Relaxed structures: MgSiN2

A uniaxial stress strained MgSiN2 along [001]. Positive strain is tensile. The atoms and the rest of the lattice relaxed, so that the only stress is the imposed one.

MgSiN2 (Pna21), relaxed in HSE06 (VASP):
{"group": "Pna2_1", "cell": {"a": 5.263, "b": 6.443, "c": 4.978}, "sites": [["Mg", "4a", 0.0846, 0.1228, 0.0009], ["N", "4a", 0.0482, 0.5952, 0.3597], ["N", "4a", 0.1096, 0.1558, 0.4237], ["Si", "4a", 0.07, 0.6255, 0.0128]]}

MgSiN2 (Pna21), -0.8% uniaxial strain along [001], relaxed in HSE06 (VASP):
{"group": "Pna2_1", "cell": {"a": 5.266, "b": 6.461, "c": 4.938}, "sites": [["Mg", "4a", 0.0841, 0.1227, 0.9992], ["N", "4a", 0.0481, 0.5952, 0.3613], ["N", "4a", 0.1094, 0.1559, 0.424], ["Si", "4a", 0.07, 0.6256, 0.0126]]}

MgSiN2 (Pna21), -0.8% uniaxial strain along [001], relaxed in PBEsol (VASP):
{"group": "Pna2_1", "cell": {"a": 5.28, "b": 6.488, "c": 4.954}, "sites": [["Mg", "4a", 0.0836, 0.1226, 0.9993], ["N", "4a", 0.0484, 0.5958, 0.362], ["N", "4a", 0.1085, 0.1555, 0.4234], ["Si", "4a", 0.0703, 0.6256, 0.0124]]}

MgSiN2 (Pna21), -0.8% uniaxial strain along [001], relaxed in r2SCAN (VASP):
{"group": "Pna2_1", "cell": {"a": 5.273, "b": 6.465, "c": 4.942}, "sites": [["Mg", "4a", 0.0841, 0.1227, 0.9989], ["N", "4a", 0.0485, 0.5955, 0.3618], ["N", "4a", 0.109, 0.1556, 0.4236], ["Si", "4a", 0.0702, 0.6256, 0.0127]]}

MgSiN2 (Pna21), +0.8% uniaxial strain along [001], relaxed in HSE06 (VASP):
{"group": "Pna2_1", "cell": {"a": 5.26, "b": 6.427, "c": 5.018}, "sites": [["Mg", "4a", 0.085, 0.1229, 0.0024], ["N", "4a", 0.0483, 0.5951, 0.3582], ["N", "4a", 0.1097, 0.1557, 0.4234], ["Si", "4a", 0.0701, 0.6254, 0.0131]]}

MgSiN2 (Pna21), +0.8% uniaxial strain along [001], relaxed in PBEsol (VASP):
{"group": "Pna2_1", "cell": {"a": 5.273, "b": 6.453, "c": 5.034}, "sites": [["Mg", "4a", 0.0845, 0.1229, 0.0026], ["N", "4a", 0.0486, 0.5957, 0.3588], ["N", "4a", 0.1089, 0.1552, 0.4226], ["Si", "4a", 0.0703, 0.6253, 0.013]]}

MgSiN2 (Pna21), +0.8% uniaxial strain along [001], relaxed in r2SCAN (VASP):
{"group": "Pna2_1", "cell": {"a": 5.266, "b": 6.431, "c": 5.021}, "sites": [["Mg", "4a", 0.085, 0.1229, 0.0022], ["N", "4a", 0.0487, 0.5954, 0.3587], ["N", "4a", 0.1093, 0.1553, 0.4229], ["Si", "4a", 0.0703, 0.6253, 0.0132]]}

MgSiN2 (Pna21), +1.6% uniaxial strain along [001], relaxed in HSE06 (VASP):
{"group": "Pna2_1", "cell": {"a": 5.256, "b": 6.411, "c": 5.058}, "sites": [["Mg", "4a", 0.0855, 0.123, 0.0038], ["N", "4a", 0.0484, 0.595, 0.3568], ["N", "4a", 0.1098, 0.1555, 0.4232], ["Si", "4a", 0.0701, 0.6252, 0.0133]]}

MgSiN2 (Pna21), +1.6% uniaxial strain along [001], relaxed in PBEsol (VASP):
{"group": "Pna2_1", "cell": {"a": 5.27, "b": 6.436, "c": 5.074}, "sites": [["Mg", "4a", 0.085, 0.123, 0.0041], ["N", "4a", 0.0486, 0.5956, 0.3573], ["N", "4a", 0.109, 0.155, 0.4224], ["Si", "4a", 0.0703, 0.6252, 0.0133]]}

MgSiN2 (Pna21), +1.6% uniaxial strain along [001], relaxed in r2SCAN (VASP):
{"group": "Pna2_1", "cell": {"a": 5.263, "b": 6.415, "c": 5.061}, "sites": [["Mg", "4a", 0.0855, 0.123, 0.0037], ["N", "4a", 0.0488, 0.5954, 0.3573], ["N", "4a", 0.1095, 0.1552, 0.4227], ["Si", "4a", 0.0703, 0.6252, 0.0134]]}

MgSiN2 (Pna21), +1.6% uniaxial strain along [001], other dimensions held, relaxed in HSE06 (VASP):
{"group": "Pna2_1", "cell": {"a": 5.263, "b": 6.443, "c": 5.058}, "sites": [["Mg", "4a", 0.0852, 0.1231, 0.0032], ["N", "4a", 0.0479, 0.5947, 0.357], ["N", "4a", 0.1098, 0.1559, 0.4236], ["Si", "4a", 0.0699, 0.6252, 0.0133]]}

MgSiN2 (Pna21), +1.6% uniaxial strain along [001], other dimensions held, relaxed in PBEsol (VASP):
{"group": "Pna2_1", "cell": {"a": 5.277, "b": 6.47, "c": 5.074}, "sites": [["Mg", "4a", 0.0847, 0.123, 0.0035], ["N", "4a", 0.0482, 0.5952, 0.3575], ["N", "4a", 0.1089, 0.1554, 0.4228], ["Si", "4a", 0.0701, 0.6252, 0.0132]]}

MgSiN2 (Pna21), +1.6% uniaxial strain along [001], other dimensions held, relaxed in r2SCAN (VASP):
{"group": "Pna2_1", "cell": {"a": 5.269, "b": 6.447, "c": 5.061}, "sites": [["Mg", "4a", 0.0852, 0.1231, 0.0031], ["N", "4a", 0.0484, 0.595, 0.3575], ["N", "4a", 0.1094, 0.1556, 0.4232], ["Si", "4a", 0.0701, 0.6252, 0.0134]]}
